Relaxed structures: AgCuZn2

Films of AgCuZn2 with (100) faces were cut to different thicknesses. Each has the bulk's composition, and bare surfaces. The in-plane lattice was held at the bulk's, and all atoms relaxed.

AgCuZn2 (I-4m2), relaxed in PBEsol:
{"group": "I-4m2", "cell": {"a": 3.705, "c": 8.052}, "sites": [["Ag", "2d", 0, 0.5, 0.75], ["Cu", "2a", 0, 0, 0], ["Zn", "2b", 0, 0, 0.5], ["Zn", "2c", 0, 0.5, 0.25]]}

AgCuZn2 (I-4m2), relaxed in r2SCAN+SOC:
{"group": "I-4m2", "cell": {"a": 3.724, "c": 8.107}, "sites": [["Ag", "2d", 0, 0.5, 0.75], ["Cu", "2a", 0, 0, 0], ["Zn", "2b", 0, 0, 0.5], ["Zn", "2c", 0, 0.5, 0.25]]}

The (100) surface of AgCuZn2 (I-4m2), 3.7 Å film, relaxed in r2SCAN:
8
Lattice="3.7233 0 0 0 8.1142 0 0 0 14.8525" pbc="T T F"
Ag 0 5.952 6.29
Zn 1.862 0.118 6.434
Zn 0 2.145 6.606
Cu 1.862 3.957 6.835
Cu 0 8.014 8.017
Zn 1.862 6.202 8.246
Zn 0 4.175 8.418
Ag 1.862 1.895 8.562

The (100) surface of AgCuZn2 (I-4m2), 3.7 Å film, relaxed in PBEsol:
8
Lattice="3.7049 0 0 0 8.0519 0 0 0 14.8525" pbc="T T F"
Ag 0 5.919 6.339
Zn 1.852 0.06 6.42
Zn 0 2.137 6.576
Cu 1.852 3.962 6.817
Cu 0 7.988 8.035
Zn 1.852 6.163 8.277
Zn 0 4.086 8.433
Ag 1.852 1.893 8.514

The (100) surface of AgCuZn2 (I-4m2), 3.7 Å film, relaxed in r2SCAN+SOC:
8
Lattice="3.7242 0 0 0 8.1067 0 0 0 14.8525" pbc="T T F"
Ag 0 5.947 6.294
Zn 1.862 0.113 6.434
Zn 0 2.144 6.603
Cu 1.862 3.956 6.835
Cu 0 8.009 8.018
Zn 1.862 6.197 8.249
Zn 0 4.166 8.418
Ag 1.862 1.894 8.558

The (100) surface of AgCuZn2 (I-4m2), 5.6 Å film, relaxed in r2SCAN:
12
Lattice="3.7233 0 0 0 8.1142 0 0 0 16.705" pbc="T T F"
Zn 0 2.111 6.439
Ag 0 6.071 6.431
Zn 1.862 8.113 6.542
Cu 1.862 4.032 6.676
Ag 1.862 1.96 8.353
Zn 0 4.079 8.353
Zn 1.862 6.092 8.353
Cu 0 8.071 8.353
Cu 1.862 4.032 10.029
Zn 1.862 8.113 10.163
Zn 0 2.111 10.266
Ag 0 6.071 10.274

The (100) surface of AgCuZn2 (I-4m2), 5.6 Å film, relaxed in PBEsol:
12
Lattice="3.7049 0 0 0 8.0519 0 0 0 16.705" pbc="T T F"
Zn 0 2.101 6.448
Ag 0 6.022 6.452
Zn 1.852 8.042 6.546
Cu 1.852 4.007 6.673
Ag 1.852 1.945 8.353
Zn 0 4.042 8.353
Zn 1.852 6.044 8.353
Cu 0 8.014 8.353
Cu 1.852 4.007 10.032
Zn 1.852 8.042 10.159
Zn 0 2.101 10.257
Ag 0 6.022 10.253

The (100) surface of AgCuZn2 (I-4m2), 5.6 Å film, relaxed in r2SCAN+SOC:
12
Lattice="3.7242 0 0 0 8.1067 0 0 0 16.705" pbc="T T F"
Zn 0 2.108 6.442
Ag 0 6.066 6.432
Zn 1.862 8.104 6.541
Cu 1.862 4.029 6.676
Ag 1.862 1.958 8.353
Zn 0 4.077 8.353
Zn 1.862 6.086 8.353
Cu 0 8.064 8.353
Cu 1.862 4.029 10.029
Zn 1.862 8.104 10.164
Zn 0 2.108 10.263
Ag 0 6.066 10.273

The (100) surface of AgCuZn2 (I-4m2), 7.4 Å film, relaxed in r2SCAN:
16
Lattice="3.7233 0 0 0 8.1142 0 0 0 18.5575" pbc="T T F"
Ag 0 6.073 6.392
Zn 0 2.109 6.497
Zn 1.862 0.029 6.573
Cu 1.862 4.015 6.665
Zn 1.862 6.079 8.251
Ag 1.862 1.999 8.42
Zn 0 4.047 8.365
Cu 0 8.104 8.353
Ag 0 6.056 10.138
Cu 1.862 4.047 10.205
Zn 1.862 8.104 10.193
Zn 0 2.022 10.307
Cu 0 8.072 11.892
Zn 0 4.086 11.985
Zn 1.862 6.166 12.061
Ag 1.862 2.016 12.165

The (100) surface of AgCuZn2 (I-4m2), 7.4 Å film, relaxed in PBEsol:
16
Lattice="3.7049 0 0 0 8.0519 0 0 0 18.5575" pbc="T T F"
Ag 0 6.026 6.428
Zn 0 2.102 6.499
Zn 1.852 0.014 6.577
Cu 1.852 3.997 6.671
Zn 1.852 6.031 8.277
Ag 1.852 1.982 8.407
Zn 0 4.016 8.372
Cu 0 8.041 8.357
Cu 1.852 4.015 10.2
Ag 0 6.008 10.151
Zn 1.852 8.042 10.185
Zn 0 2.005 10.281
Cu 0 8.023 11.887
Zn 0 4.04 11.981
Ag 1.852 2 12.13
Zn 1.852 6.128 12.058

The (100) surface of AgCuZn2 (I-4m2), 7.4 Å film, relaxed in r2SCAN+SOC:
16
Lattice="3.7242 0 0 0 8.1067 0 0 0 18.5575" pbc="T T F"
Ag 0 6.069 6.393
Zn 0 2.105 6.495
Zn 1.862 0.03 6.57
Cu 1.862 4.012 6.663
Zn 1.862 6.073 8.25
Ag 1.862 1.997 8.42
Zn 0 4.044 8.363
Cu 0 8.097 8.351
Ag 0 6.051 10.138
Cu 1.862 4.043 10.206
Zn 1.862 8.097 10.195
Zn 0 2.02 10.307
Cu 0 8.065 11.895
Zn 0 4.083 11.988
Zn 1.862 6.159 12.062
Ag 1.862 2.016 12.164

The (100) surface of AgCuZn2 (I-4m2), 9.3 Å film, relaxed in r2SCAN:
20
Lattice="3.7233 0 0 0 8.1142 0 0 0 20.41" pbc="T T F"
Ag 0 6.093 6.394
Zn 1.862 0.041 6.525
Zn 0 2.098 6.451
Cu 1.862 4.021 6.657
Zn 0 4.065 8.347
Zn 1.862 6.097 8.27
Ag 1.862 1.985 8.379
Cu 0 8.092 8.35
Zn 0 2.035 10.205
Cu 1.862 4.062 10.205
Ag 0 6.06 10.205
Zn 1.862 8.058 10.205
Ag 1.862 1.985 12.031
Zn 0 4.065 12.063
Zn 1.862 6.097 12.14
Cu 0 8.092 12.06
Cu 1.862 4.021 13.753
Zn 1.862 0.041 13.885
Zn 0 2.098 13.959
Ag 0 6.093 14.016

The (100) surface of AgCuZn2 (I-4m2), 9.3 Å film, relaxed in PBEsol:
20
Lattice="3.7049 0 0 0 8.0519 0 0 0 20.41" pbc="T T F"
Ag 0 6.04 6.431
Zn 1.852 0.026 6.539
Zn 0 2.095 6.464
Cu 1.852 4.002 6.67
Zn 1.852 6.049 8.294
Ag 1.852 1.97 8.379
Zn 0 4.029 8.365
Cu 0 8.034 8.359
Zn 0 2.011 10.205
Cu 1.852 4.027 10.205
Ag 0 6.017 10.205
Zn 1.852 8.003 10.205
Ag 1.852 1.97 12.031
Zn 0 4.029 12.045
Zn 1.852 6.049 12.116
Cu 0 8.034 12.051
Cu 1.852 4.002 13.74
Zn 1.852 0.026 13.871
Zn 0 2.095 13.946
Ag 0 6.04 13.979

The (100) surface of AgCuZn2 (I-4m2), 9.3 Å film, relaxed in r2SCAN+SOC:
20
Lattice="3.7242 0 0 0 8.1067 0 0 0 20.41" pbc="T T F"
Ag 0 6.087 6.397
Zn 1.862 0.04 6.527
Zn 0 2.096 6.454
Cu 1.862 4.018 6.657
Zn 0 4.061 8.347
Zn 1.862 6.09 8.271
Cu 0 8.085 8.35
Ag 1.862 1.984 8.379
Zn 0 2.033 10.205
Cu 1.862 4.058 10.205
Ag 0 6.056 10.205
Zn 1.862 8.051 10.205
Ag 1.862 1.984 12.031
Zn 0 4.061 12.063
Zn 1.862 6.09 12.139
Cu 0 8.085 12.06
Cu 1.862 4.018 13.753
Zn 1.862 0.04 13.883
Zn 0 2.096 13.956
Ag 0 6.087 14.014
